Computed properties of Pd8AuZn2 (C2/m)

The starting structure is a calculated one from the Alexandria database (agm003516017).

Method
Our DFT code relaxed the cell in r2SCAN, with our DFT code's soft PAW datasets, plane waves to 500 eV, Gaussian smearing of 0.1 eV. That geometry also served for the hybrid HSE06 (our DFT code). A copy was also relaxed with PBEsol (our DFT code).

Computing times, on virtual CPUs of a shared AMD EPYC server
Method | k-points | One run
r2SCAN (our DFT code) | 9×9×6 | 1.9 min on 2 CPUs
r2SCAN (VASP) | 9×9×6 | not given
PBEsol (our DFT code) | 9×9×6 | 2.2 min on 1 CPU
r2SCAN+SOC (our DFT code) | 9×9×6 | 2.4 min on 8 CPUs
mBEEF (VASP) | 9×9×6 | not given
HSE06 (our DFT code) | 9×9×6 | 84 s on 16 CPUs
HISS (our DFT code) | 9×9×6 | 76 s on 16 CPUs
One run is the wall time to compute the 11-atom cell from scratch, at fixed geometry with those k-points, plus any analysis of its bands, orbitals and charges, which differs between methods.

HSE06 tends to make a metal's bands too wide and its moments too large, so a GGA is often nearer to measurement. The density of states is a broadened average over interpolated bands, and can be 20% or more from the value at the Fermi level itself.

Properties
Property | Method and value
Formation energy (eV/atom) | r2SCAN gives −0.286, PBEsol gives −0.262
Volume per atom (Å³) | r2SCAN gives 14.84, PBEsol gives 14.50
Bulk modulus (GPa) | PBEsol gives 186
Density of states within 0.4 eV of E_F (states/eV per atom) | r2SCAN gives 0.77, HSE06 gives 0.49, PBEsol gives 0.84
Shear modulus (GPa) | PBEsol gives 55
Debye temperature from elasticity (K) | PBEsol gives 291

It has no band gap in r2SCAN, and the states at the Fermi level are mainly Pd d. It has none in HSE06 or HISS either. The machine-learned potential SevenNet-l3i5 disagrees on the shear modulus, giving 37 GPa.

Stability
At 0 K, PBEsol finds no imaginary vibration at the zone centre.

Structure
The crystal is monoclinic (C2/m). Its primitive cell in fractional coordinates:
a, b, c = 7.189, 7.189, 6.29 Å; α, β, γ = 107.56°, 107.56°, 31.94°
Zn 0.2756 0.2756 0.3526
Zn 0.7244 0.7244 0.6474
Pd 0.0999 0.0999 0.4658
Pd 0.9001 0.9001 0.5342
Pd 0.1822 0.1822 0.9177
Pd 0.8178 0.8178 0.0823
Pd 0.3536 0.3536 0.7937
Pd 0.6464 0.6464 0.2063
Pd 0.4531 0.4531 0.2735
Pd 0.5469 0.5469 0.7265
Au 0 0 0